Relaxed structures: ZrN

Films of ZrN were cut with (10-10) or (11-20) faces. Each has the bulk's composition, and bare surfaces. The in-plane lattice was held at the bulk's, and all atoms relaxed.

The (11-20) surface of ZrN (P63/mmc), 11.1 Å film, relaxed in PBEsol (VASP):
28
Lattice="5.4406 0 0 0 5.4822 0 0 0 22.4955" pbc="T T F"
Zr 4.08 1.17 6.57
Zr 1.36 4.312 6.57
N 0 2.741 6.657
N 2.72 2.741 6.657
N 0 0 7.995
N 2.72 0 7.995
Zr 1.36 1.8 8.083
Zr 4.08 3.683 8.083
Zr 4.08 0.923 9.646
Zr 1.36 4.559 9.646
N 0 2.741 9.691
N 2.72 2.741 9.691
N 0 0 11.248
N 2.72 0 11.248
Zr 1.36 1.819 11.248
Zr 4.08 3.664 11.248
Zr 4.08 0.923 12.849
N 0 2.741 12.804
N 2.72 2.741 12.804
Zr 1.36 4.559 12.849
Zr 1.36 1.8 14.412
Zr 4.08 3.683 14.412
N 0 0 14.501
N 2.72 0 14.501
N 0 2.741 15.839
N 2.72 2.741 15.839
Zr 4.08 1.17 15.925
Zr 1.36 4.312 15.925
